Crystal record: TaW3S7Te (P3m1)

TaW3S7Te was built from NbW3S7Te (P3m1; itself made from WS2 by substitution) by replacing Nb by Ta.

Our DFT code relaxed the cell in r2SCAN+D3(BJ), with our DFT code's soft PAW datasets, plane waves to 500 eV, Gaussian smearing of 0.1 eV. That geometry also served for the hybrid HSE06+D3(BJ) (VASP). A copy was also relaxed with rVV10 (our DFT code) and SCAN+rVV10 (VASP).

Computing times, on virtual CPUs of a shared AMD EPYC server
Method | k-points | One run
r2SCAN+D3(BJ) (our DFT code) | 11×11×1 | 64 s on 1 CPU
r2SCAN+D3(BJ) (VASP) | 11×11×1 | not given
rVV10 (our DFT code) | 11×11×1 | 45 s on 1 CPU
r2SCAN (VASP) | 11×11×1 | not given
SCAN+rVV10 (VASP) | 11×11×1 | not given
HSE06+D3(BJ) (VASP) | 10×10×1 | not given
HSE06+D3(BJ) (our DFT code) | 10×10×1 | 2.7 min on 4 CPUs
One run is the wall time to compute the 12-atom cell from scratch, at fixed geometry with those k-points, plus any analysis of its bands, orbitals and charges, which differs between methods. HSE06+D3(BJ) (VASP) takes its exact exchange from every second k-point along each axis.

The formation energy's elemental references include the S8 molecule. HSE06+D3(BJ) tends to make a metal's bands too wide and its moments too large, so a GGA is often nearer to measurement. SCAN+rVV10 is the meta-GGA SCAN with nonlocal correlation for dispersion forces. The density of states is a broadened average over interpolated bands, and can be 20% or more from the value at the Fermi level itself.

The crystal is trigonal (P3m1). Its primitive cell in POSCAR format:
TaW3S7Te
1.0
3.2475 0 0
-1.6237 2.8124 0
0 0 25.1415
S Ta Te W
7 1 1 3
Direct
0.3333 0.6667 0.3158
0.6667 0.3333 0.0716
0.3333 0.6667 0.4378
0.6667 0.3333 0.1937
0.3333 0.6667 0.8039
0.6667 0.3333 0.5586
0.6667 0.3333 0.6837
0.3333 0.6667 0.6212
0.3333 0.6667 0.9408
0.3333 0.6667 0.1326
0.6667 0.3333 0.3768
0.6667 0.3333 0.8636

Property | Method and value
Formation energy (eV/atom) | r2SCAN+D3(BJ) gives −0.916, rVV10 gives −0.810, SCAN+rVV10 gives −0.827
Volume per atom (Å³) | r2SCAN+D3(BJ) gives 19.14, rVV10 gives 19.83, SCAN+rVV10 gives 19.18
Density of states within 0.4 eV of E_F (states/eV per atom) | r2SCAN+D3(BJ) gives 0.20, HSE06+D3(BJ) gives 0.16, rVV10 gives 0.23, SCAN+rVV10 gives 0.22

It has no band gap in r2SCAN+D3(BJ), and the states at the Fermi level are mainly Ta d and S p. It has none in HSE06+D3(BJ) either.